Computed properties of Ag2ZnGeH8 (P3m1)

The starting structure is that of LiBH4 (P6_3mc), with B replaced by equal parts of Zn and Ge and Li replaced by Ag in one ordered arrangement.

How was it computed?
Structure relaxed by r2SCAN in the program VASP. Relaxed separately: PBE (Quantum ESPRESSO) and the machine-learned potential PET-MAD-S 1.6.

Computing times, on virtual CPUs of a shared server
Method | k-points | One run
r2SCAN (VASP) | 7×7×3 | not given
r2SCAN (GPAW) | 7×7×3 | 7.5 min on 6 CPUs
PBE (Quantum ESPRESSO) | 7×7×3 | not given
MS2 (VASP) | 7×7×3 | not given
PET-MAD-S 1.6 | n/a | under 1 s on 1 CPU
One run is the wall time to compute the 12-atom cell from scratch, at fixed geometry with those k-points, plus any analysis of its bands, orbitals and charges, which differs between methods.

A machine-learned potential finds that this structure, once disturbed, distorts and gains at least 175 meV per atom. The density of states is a broadened average over interpolated bands, and can be 20% or more from the value at the Fermi level itself.

Where are the atoms?
The crystal is trigonal (P3m1). Its primitive cell in POSCAR format:
Ag2ZnGeH8
1.0
4.704 0 0
-2.352 4.0738 0
0 0 8.9599
H Zn Ge Ag
8 1 1 2
Direct
0.3333 0.6667 0.374
0.6667 0.3333 0.8261
0.1445 0.289 0.6098
0.711 0.8555 0.6098
0.1445 0.8555 0.6098
0.8409 0.6818 0.067
0.3182 0.1591 0.067
0.8409 0.1591 0.067
0.3333 0.6667 0.5693
0.6667 0.3333 0.9987
0.3333 0.6667 0.1876
0.6667 0.3333 0.6039

What is known of its stability?
At 0 K, PET-MAD-S 1.6 finds it unstable, with imaginary vibration at the zone centre (down to 1033i cm⁻¹). In r2SCAN it is unstable against its elements.

What does the calculation predict?
Formation energy (eV/atom): r2SCAN gives 0.419, PBE gives 0.402, PET-MAD-S 1.6 gives 0.432
Volume per atom (Å³): r2SCAN gives 14.31, PBE gives 15.08, PET-MAD-S 1.6 gives 13.64
Density of states within 0.4 eV of E_F (states/eV per atom): r2SCAN gives 0.10, PBE gives 0.11

It has no band gap in r2SCAN.